Monoclinic AlIn2Se2P2 from first principles

AlIn2Se2P2 was built from In3Se2S2 (C2/m) by replacing 33.3% of the In by Al in an ordered pattern, then replacing S by P.

Method
We optimised the atoms and lattice with plane-wave r2SCAN in our DFT code, keeping the symmetry. For comparison we relaxed it with the hybrid HSE06 (our DFT code) and PBEsol (our DFT code).

Computing times, on virtual CPUs of a shared AMD EPYC server
Method | k-points | One run
r2SCAN (our DFT code) | 11×11×6 | 2.9 min on 1 CPU
PBEsol (our DFT code) | 11×11×6 | 1.9 min on 1 CPU
SCAN (VASP) | 11×11×6 | not given
mBEEF (VASP) | 11×11×6 | not given
HSE06 (our DFT code) | 9×9×5 | 1.6 min on 8 CPUs
HSE03 (our DFT code) | 9×9×5 | 2.1 min on 8 CPUs
RPA@r2SCAN (VASP) | n/a | not given
One run is the wall time to compute the 7-atom cell from scratch, at fixed geometry with those k-points, plus any analysis of its bands, orbitals and charges, which differs between methods. The RPA's time for a cell covers about twenty starts of its program, on the primitive cell and several k-meshes, which count as one run.

A machine-learned potential finds that this structure, once disturbed, distorts and gains at least 162 meV per atom. The formation energy's elemental references include orthorhombic P. HSE06 tends to make a metal's bands too wide and its moments too large, so a GGA is often nearer to measurement. The density of states is a broadened average over interpolated bands, and can be 20% or more from the value at the Fermi level itself.

Structure
The crystal is monoclinic (C2/m). Its primitive cell in extended XYZ format, in Å:
7
Lattice="-1.9044 -5.9368 -0.1155 1.9044 -5.9368 -0.1155 0 0.9644 6.8729" pbc="T T T"
P 0 -4.451 0.461
P 0 -6.458 6.181
Se 0 -0.995 2.622
Se 0 -9.914 4.02
Al 0 0 0
In 0 -2.27 5.039
In 0 -8.639 1.603

Properties
Formation energy (eV/atom): r2SCAN gives −0.288, HSE06 gives −0.226, PBEsol gives −0.202
Volume per atom (Å³): r2SCAN gives 22.14, HSE06 gives 22.16, PBEsol gives 21.39
Density of states at E_F (states/eV per atom): r2SCAN gives 0.38, HSE06 gives 0.24, PBEsol gives 0.43
Highest phonon at Γ (cm⁻¹): r2SCAN gives 316, HSE06 gives 341, PBEsol gives 320

It has no band gap in r2SCAN, and the states at the Fermi level are mainly P p and Se p. It has none in HSE06 or HSE03 either.

Stability
At 0 K, r2SCAN finds it unstable, with imaginary vibration at the zone centre (down to 82i cm⁻¹). The RPA's numerical error is about 5 meV per atom in a crystal with a clear gap and 15 in one without, or at times three times that, so it doesn't resolve smaller differences. In RPA@r2SCAN (VASP), at the r2SCAN geometry, this crystal's formation energy from the elements is −0.279 eV/atom.